Relaxed structures: InGa3BSb5

In InGa3BSb5, every Sb atom was replaced by As or Bi. Each began in the structure of InGa3BSb5, and the atoms and the lattice relaxed within its symmetry.

InGa3BSb5 (R3m), relaxed in BLYP (VASP):
{"group": "R3m", "cell": {"a": 4.431, "c": 54.542}, "sites": [["B", "3a", 0, 0, 0.5978], ["Ga", "3a", 0, 0, 0.2045], ["Ga", "3a", 0, 0, 0.8036], ["Ga", "3a", 0, 0, 0.9943], ["In", "3a", 0, 0, 0.3983], ["Sb", "3a", 0, 0, 0.1542], ["Sb", "3a", 0, 0, 0.3449], ["Sb", "3a", 0, 0, 0.5551], ["Sb", "3a", 0, 0, 0.7534], ["Sb", "3a", 0, 0, 0.944]]}

InGa3BSb5 (R3m), relaxed in rMS-RPBEl (VASP):
{"group": "R3m", "cell": {"a": 4.295, "c": 53.197}, "sites": [["B", "3a", 0, 0, 0.4017], ["Ga", "3a", 0, 0, 0.0055], ["Ga", "3a", 0, 0, 0.1969], ["Ga", "3a", 0, 0, 0.7956], ["In", "3a", 0, 0, 0.602], ["Sb", "3a", 0, 0, 0.0558], ["Sb", "3a", 0, 0, 0.2466], ["Sb", "3a", 0, 0, 0.445], ["Sb", "3a", 0, 0, 0.655], ["Sb", "3a", 0, 0, 0.8459]]}

InGa3BSb5 (R3m), relaxed in r2SCAN+SOC (our DFT code):
{"group": "R3m", "cell": {"a": 4.275, "c": 52.869}, "sites": [["B", "3a", 0, 0, 0.5981], ["Ga", "3a", 0, 0, 0.2043], ["Ga", "3a", 0, 0, 0.8036], ["Ga", "3a", 0, 0, 0.9942], ["In", "3a", 0, 0, 0.3981], ["Sb", "3a", 0, 0, 0.1542], ["Sb", "3a", 0, 0, 0.3449], ["Sb", "3a", 0, 0, 0.5549], ["Sb", "3a", 0, 0, 0.7538], ["Sb", "3a", 0, 0, 0.9441]]}

InGa3BSb5 (R3m), relaxed in HSE06 (our DFT code):
{"group": "R3m", "cell": {"a": 4.27, "c": 52.874}, "sites": [["B", "3a", 0, 0, 0.5981], ["Ga", "3a", 0, 0, 0.2043], ["Ga", "3a", 0, 0, 0.8035], ["Ga", "3a", 0, 0, 0.9942], ["In", "3a", 0, 0, 0.3981], ["Sb", "3a", 0, 0, 0.1542], ["Sb", "3a", 0, 0, 0.345], ["Sb", "3a", 0, 0, 0.555], ["Sb", "3a", 0, 0, 0.7537], ["Sb", "3a", 0, 0, 0.944]]}

InGa3BSb5 (R3m), relaxed in HSE03 (our DFT code):
{"group": "R3m", "cell": {"a": 4.277, "c": 52.953}, "sites": [["B", "3a", 0, 0, 0.402], ["Ga", "3a", 0, 0, 0.0058], ["Ga", "3a", 0, 0, 0.1965], ["Ga", "3a", 0, 0, 0.7957], ["In", "3a", 0, 0, 0.6019], ["Sb", "3a", 0, 0, 0.056], ["Sb", "3a", 0, 0, 0.2464], ["Sb", "3a", 0, 0, 0.445], ["Sb", "3a", 0, 0, 0.655], ["Sb", "3a", 0, 0, 0.8458]]}

InGa3BSb5 (R3m), relaxed in LDA (CP2K):
{"group": "R3m", "cell": {"a": 4.218, "c": 52.222}, "sites": [["B", "3a", 0, 0, 0.4018], ["Ga", "3a", 0, 0, 0.0059], ["Ga", "3a", 0, 0, 0.1964], ["Ga", "3a", 0, 0, 0.7956], ["In", "3a", 0, 0, 0.6021], ["Sb", "3a", 0, 0, 0.056], ["Sb", "3a", 0, 0, 0.2462], ["Sb", "3a", 0, 0, 0.445], ["Sb", "3a", 0, 0, 0.6552], ["Sb", "3a", 0, 0, 0.8457]]}

InGa3BAs5 (R3m), relaxed in r2SCAN+SOC (our DFT code):
{"group": "R3m", "cell": {"a": 3.953, "c": 48.88}, "sites": [["As", "3a", 0, 0, 0.1545], ["As", "3a", 0, 0, 0.3445], ["As", "3a", 0, 0, 0.5552], ["As", "3a", 0, 0, 0.7543], ["As", "3a", 0, 0, 0.9437], ["B", "3a", 0, 0, 0.5975], ["Ga", "3a", 0, 0, 0.2045], ["Ga", "3a", 0, 0, 0.804], ["Ga", "3a", 0, 0, 0.9938], ["In", "3a", 0, 0, 0.398]]}

InGa3BAs5 (R3m), relaxed in HSE06 (our DFT code):
{"group": "R3m", "cell": {"a": 3.955, "c": 48.96}, "sites": [["As", "3a", 0, 0, 0.1545], ["As", "3a", 0, 0, 0.3446], ["As", "3a", 0, 0, 0.5553], ["As", "3a", 0, 0, 0.7541], ["As", "3a", 0, 0, 0.9436], ["B", "3a", 0, 0, 0.5974], ["Ga", "3a", 0, 0, 0.2045], ["Ga", "3a", 0, 0, 0.8038], ["Ga", "3a", 0, 0, 0.9938], ["In", "3a", 0, 0, 0.3981]]}

InGa3BAs5 (R3m), relaxed in HSE03 (our DFT code):
{"group": "R3m", "cell": {"a": 3.961, "c": 49.02}, "sites": [["As", "3a", 0, 0, 0.1546], ["As", "3a", 0, 0, 0.3446], ["As", "3a", 0, 0, 0.5554], ["As", "3a", 0, 0, 0.7541], ["As", "3a", 0, 0, 0.9436], ["B", "3a", 0, 0, 0.5975], ["Ga", "3a", 0, 0, 0.2046], ["Ga", "3a", 0, 0, 0.8039], ["Ga", "3a", 0, 0, 0.9938], ["In", "3a", 0, 0, 0.3981]]}

InGa3BBi5 (R3m), relaxed in BLYP (VASP):
{"group": "R3m", "cell": {"a": 4.609, "c": 57.067}, "sites": [["B", "3a", 0, 0, 0.5983], ["Bi", "3a", 0, 0, 0.1542], ["Bi", "3a", 0, 0, 0.3449], ["Bi", "3a", 0, 0, 0.5555], ["Bi", "3a", 0, 0, 0.7535], ["Bi", "3a", 0, 0, 0.944], ["Ga", "3a", 0, 0, 0.2043], ["Ga", "3a", 0, 0, 0.8035], ["Ga", "3a", 0, 0, 0.9942], ["In", "3a", 0, 0, 0.3977]]}

InGa3BBi5 (R3m), relaxed in rMS-RPBEl (VASP):
{"group": "R3m", "cell": {"a": 4.446, "c": 55.362}, "sites": [["B", "3a", 0, 0, 0.4014], ["Bi", "3a", 0, 0, 0.0559], ["Bi", "3a", 0, 0, 0.2463], ["Bi", "3a", 0, 0, 0.4447], ["Bi", "3a", 0, 0, 0.6551], ["Bi", "3a", 0, 0, 0.8457], ["Ga", "3a", 0, 0, 0.0057], ["Ga", "3a", 0, 0, 0.1967], ["Ga", "3a", 0, 0, 0.7958], ["In", "3a", 0, 0, 0.6026]]}

InGa3BBi5 (R3m), relaxed in r2SCAN+SOC (our DFT code):
{"group": "R3m", "cell": {"a": 4.443, "c": 55.066}, "sites": [["B", "3a", 0, 0, 0.5987], ["Bi", "3a", 0, 0, 0.1543], ["Bi", "3a", 0, 0, 0.3447], ["Bi", "3a", 0, 0, 0.5552], ["Bi", "3a", 0, 0, 0.7537], ["Bi", "3a", 0, 0, 0.9439], ["Ga", "3a", 0, 0, 0.2044], ["Ga", "3a", 0, 0, 0.8036], ["Ga", "3a", 0, 0, 0.994], ["In", "3a", 0, 0, 0.3976]]}

InGa3BBi5 (R3m), relaxed in HSE06 (our DFT code):
{"group": "R3m", "cell": {"a": 4.422, "c": 54.758}, "sites": [["B", "3a", 0, 0, 0.5983], ["Bi", "3a", 0, 0, 0.1542], ["Bi", "3a", 0, 0, 0.345], ["Bi", "3a", 0, 0, 0.555], ["Bi", "3a", 0, 0, 0.7536], ["Bi", "3a", 0, 0, 0.944], ["Ga", "3a", 0, 0, 0.2043], ["Ga", "3a", 0, 0, 0.8034], ["Ga", "3a", 0, 0, 0.9943], ["In", "3a", 0, 0, 0.3979]]}

InGa3BBi5 (R3m), relaxed in HSE03 (our DFT code):
{"group": "R3m", "cell": {"a": 4.43, "c": 54.917}, "sites": [["B", "3a", 0, 0, 0.5984], ["Bi", "3a", 0, 0, 0.1543], ["Bi", "3a", 0, 0, 0.345], ["Bi", "3a", 0, 0, 0.5551], ["Bi", "3a", 0, 0, 0.7536], ["Bi", "3a", 0, 0, 0.944], ["Ga", "3a", 0, 0, 0.2043], ["Ga", "3a", 0, 0, 0.8035], ["Ga", "3a", 0, 0, 0.9942], ["In", "3a", 0, 0, 0.3978]]}

InGa3BBi5 (R3m), relaxed in LDA (CP2K):
{"group": "R3m", "cell": {"a": 4.351, "c": 54.079}, "sites": [["B", "3a", 0, 0, 0.5985], ["Bi", "3a", 0, 0, 0.1544], ["Bi", "3a", 0, 0, 0.3448], ["Bi", "3a", 0, 0, 0.5551], ["Bi", "3a", 0, 0, 0.7538], ["Bi", "3a", 0, 0, 0.944], ["Ga", "3a", 0, 0, 0.2043], ["Ga", "3a", 0, 0, 0.8036], ["Ga", "3a", 0, 0, 0.994], ["In", "3a", 0, 0, 0.3975]]}

InGa3BBi5 (R3m), held on the lattice of InGa3BSb5, relaxed in r2SCAN+SOC (our DFT code):
{"group": "R3m", "cell": {"a": 4.275, "c": 52.869}, "sites": [["B", "3a", 0, 0, 0.4006], ["Bi", "3a", 0, 0, 0.0564], ["Bi", "3a", 0, 0, 0.246], ["Bi", "3a", 0, 0, 0.4448], ["Bi", "3a", 0, 0, 0.6556], ["Bi", "3a", 0, 0, 0.8455], ["Ga", "3a", 0, 0, 0.0063], ["Ga", "3a", 0, 0, 0.1963], ["Ga", "3a", 0, 0, 0.7955], ["In", "3a", 0, 0, 0.6029]]}

InGa3BBi5 (R3m), held on the lattice of InGa3BSb5, relaxed in HSE06 (our DFT code):
{"group": "R3m", "cell": {"a": 4.27, "c": 52.87}, "sites": [["B", "3a", 0, 0, 0.401], ["Bi", "3a", 0, 0, 0.0562], ["Bi", "3a", 0, 0, 0.2461], ["Bi", "3a", 0, 0, 0.445], ["Bi", "3a", 0, 0, 0.6552], ["Bi", "3a", 0, 0, 0.8456], ["Ga", "3a", 0, 0, 0.0061], ["Ga", "3a", 0, 0, 0.1964], ["Ga", "3a", 0, 0, 0.7957], ["In", "3a", 0, 0, 0.6026]]}

InGa3BBi5 (R3m), held on the lattice of InGa3BSb5, relaxed in HSE03 (our DFT code):
{"group": "R3m", "cell": {"a": 4.277, "c": 52.951}, "sites": [["B", "3a", 0, 0, 0.5991], ["Bi", "3a", 0, 0, 0.1544], ["Bi", "3a", 0, 0, 0.3447], ["Bi", "3a", 0, 0, 0.5551], ["Bi", "3a", 0, 0, 0.7539], ["Bi", "3a", 0, 0, 0.9437], ["Ga", "3a", 0, 0, 0.2044], ["Ga", "3a", 0, 0, 0.8036], ["Ga", "3a", 0, 0, 0.9938], ["In", "3a", 0, 0, 0.3973]]}
